Relaxed structures: SrO

One point defect at a time was put into SrO: O vacancy; Sr vacancy; H interstitial. The perfect cell has 32 atoms. Its lattice was held, and the atoms relaxed.

A neutral O vacancy in SrO (Fm-3m), 32-atom cell, relaxed in PBE (Quantum ESPRESSO):
{"group": "Im-3m", "cell": {"a": 10.39}, "sites": [["O", "6b", 0, 0, 0.5], ["O", "24h", 0, 0.2511, 0.2511], ["Sr", "8c", 0.25, 0.25, 0.25], ["Sr", "12d", 0, 0.25, 0.5], ["Sr", "12e", 0, 0, 0.2562]]}

A neutral Sr vacancy in SrO (Fm-3m), 32-atom cell, spin-polarized, relaxed in PBE (Quantum ESPRESSO):
{"group": "Im-3m", "cell": {"a": 10.39}, "sites": [["O", "8c", 0.25, 0.25, 0.25], ["O", "12d", 0, 0.25, 0.5], ["O", "12e", 0, 0, 0.2691], ["Sr", "6b", 0, 0, 0.5], ["Sr", "24h", 0, 0.2473, 0.2473]]}

A neutral H interstitial in SrO (Fm-3m), 32-atom cell, spin-polarized, relaxed in PBE (Quantum ESPRESSO):
{"group": "R3m", "cell": {"a": 14.694, "c": 8.998}, "sites": [["H", "3a", 0, 0, 0.4106], ["O", "3a", 0, 0, 0.5302], ["O", "9b", 0.0871, 0.1743, 0.1642], ["O", "9b", 0.1671, 0.3341, 0.8332], ["O", "9b", 0.1673, 0.0837, 0.8383], ["O", "18c", 0.0004, 0.2489, 0.5013], ["Sr", "3a", 0, 0, 0.0133], ["Sr", "9b", 0.0001, 0.5, 0.0019], ["Sr", "9b", 0.0849, 0.1699, 0.6753], ["Sr", "9b", 0.175, 0.0875, 0.3304], ["Sr", "18c", 0.0833, 0.4165, 0.668]]}
